Relaxed structures: In4Ga3PAs6

The amount of Pb in In4Ga3PAs6 was varied, by putting it in place of one In atom (site 1 of 4) in cells of 42 and 14 atoms. In each cell the atoms and the lattice relaxed.

Pb substituting for In (site 1 of 4) in In4Ga3PAs6 (R3m), 8.33% Pb, spin-polarized, relaxed in PBE (VASP):
42
Lattice="6.3515 3.6714 -0.0022 -6.3515 3.6714 -0.0022 0 -2.4625 24.2819" pbc="T T T"
As -2.196 3.719 0.093
As 2.196 3.719 0.093
As 0 7.254 0.089
In 0 -0.014 2.78
In -2.123 3.669 2.778
In 2.123 3.669 2.778
P -2.111 1.223 3.617
P 2.111 1.223 3.617
P 0 4.883 3.617
In -2.113 1.22 6.209
In 2.113 1.22 6.209
In 0 4.885 6.208
As -4.234 2.443 7.166
As 0 2.444 7.178
As 4.234 2.443 7.166
Ga -4.234 2.44 9.663
Ga 0 2.44 9.671
Ga 4.234 2.44 9.663
As 0 -0.008 10.414
As -2.118 3.666 10.414
As 2.118 3.666 10.414
Ga 0 -0.008 12.914
Ga -2.118 3.665 12.915
Ga 2.118 3.665 12.915
As -2.116 1.218 13.675
As 2.116 1.218 13.675
As 0 4.891 13.674
In -2.115 1.213 16.347
In 2.115 1.213 16.347
In 0 4.889 16.345
As -4.23 2.438 17.327
As 0 2.445 17.326
As 4.23 2.438 17.327
Ga -4.217 2.425 19.807
Ga 4.217 2.425 19.807
Ga 0 2.457 19.806
As 0 -0.009 20.492
As -2.117 3.661 20.602
As 2.117 3.661 20.602
Pb 0 -0.015 23.309
In -2.117 3.655 23.279
In 2.117 3.655 23.279

Pb substituting for In (site 1 of 4) in In4Ga3PAs6 (R3m), 25% Pb, relaxed in PBE (VASP):
14
Lattice="-2.1207 3.6731 0 2.1207 3.6731 0 2.1207 -1.2244 -24.7571" pbc="T T T"
As 0 2.449 -24.468
In 0 2.449 -21.767
P 2.121 3.673 -20.932
In 2.121 3.673 -18.337
As 2.121 1.224 -17.378
Ga 2.121 1.224 -14.88
As 0 2.449 -14.132
Ga 0 2.449 -11.629
As 2.121 3.673 -10.87
In 2.121 3.673 -8.193
As 0 4.898 -7.211
Ga 0 4.898 -4.724
As 0 2.449 -3.958
Pb 0 2.449 -1.009
